Relaxed structures: SiO2

In SiO2, every Si atom was replaced by C, Ge or Sn. Each began in the structure of SiO2, and the atoms and the lattice relaxed within its symmetry.

CO2 (Pna21), relaxed in PBE (VASP):
{"group": "Pna2_1", "cell": {"a": 4.12, "b": 5.615, "c": 4.067}, "sites": [["C", "4a", 0.0549, 0.6244, 0.9977], ["O", "4a", 0.0299, 0.5863, 0.3407], ["O", "4a", 0.1185, 0.1704, 0.4116]]}

GeO2 (Pna21), relaxed in PBE (VASP) (doubtful):
{"group": "Pna2_1", "cell": {"a": 5.235, "b": 7.262, "c": 5.14}, "sites": [["Ge", "4a", 0.061, 0.6248, 0.9977], ["O", "4a", 0.0266, 0.5792, 0.3342], ["O", "4a", 0.1187, 0.1765, 0.4181]]}

SnO2 (Pna21), relaxed in PBE (VASP) (doubtful):
{"group": "Pna2_1", "cell": {"a": 5.57, "b": 8.405, "c": 5.463}, "sites": [["O", "4a", 0.0217, 0.5781, 0.3413], ["O", "4a", 0.0811, 0.1723, 0.4177], ["Sn", "4a", 0.0804, 0.6236, 0.9909]]}
